Computed properties of Cd3BeSSe3 (P3m1)

Cd3BeSSe3 was built from Cd3ZnSSe3 (P3m1; itself made from CdSe by substitution) by replacing Zn by Be.

Method
The geometry is from PBEsol (VASP, 450 eV cutoff) under symmetry constraints. Single-point runs followed with the hybrid HSE06 (VASP). Values from the machine-learned potential PET-MAD-S 1.6 follow a separate relaxation.

Computing times, on virtual CPUs of a shared AMD EPYC server
Method | k-points | One run
PBEsol (VASP) | 7×7×2 | 47 s on 1 CPU
r2SCAN (VASP) | 7×7×2 | 2.6 min on 1 CPU
HLE17 (VASP) | 7×7×2 | 3.1 min on 1 CPU
SCAN0 (VASP) | 4×4×1 | 2.8 min on 2 CPUs
HSE06 (VASP) | 4×4×1 | 2.1 min on 2 CPUs
PET-MAD-S 1.6 | n/a | under 1 s on 1 CPU
One run is the wall time to compute the 8-atom cell from scratch, at fixed geometry with those k-points, plus any analysis of its bands, orbitals and charges, which differs between methods.

A machine-learned potential finds that this structure, once disturbed, distorts and gains at least 70 meV per atom. The formation energy's elemental references include the S8 molecule.

Properties
Property | Method and value
Band gap (eV) | PBEsol gives 0.75, HSE06 gives 1.84
Formation energy (eV/atom) | PBEsol gives −0.517, PET-MAD-S 1.6 gives −0.708
Volume per atom (Å³) | PBEsol gives 24.57, PET-MAD-S 1.6 gives 25.05
Harmonic-mean electron mass (m_e) | PBEsol gives 0.099

In PBEsol the gap is direct; the valence edge is mainly Se p; the conduction edge is mainly Cd s and Se s. SCAN0 typically makes a semiconductor's gap 0.7 eV too wide. The hybrid SCAN0 in the program VASP disagrees on the band gap, giving 2.72 eV.

Stability
At 0 K, PBEsol finds almost no stiffness against one strain, though PBEsol in the program GPAW finds no imaginary vibration at the zone centre.

Structure
The crystal is trigonal, P3m1 (No. 156), with a = 4.067 Å, c = 13.721 Å. Its sites are S 1b (1/3, 2/3, 0.4584); Be 1a (0, 0, 0.4971); Se 1a (0, 0, 0.1951), 1b (1/3, 2/3, 0.9257), 1a (0, 0, 0.6571); Cd 1b (1/3, 2/3, 0.2759), 1b (1/3, 2/3, 0.7365), 1a (0, 0, 0.0059).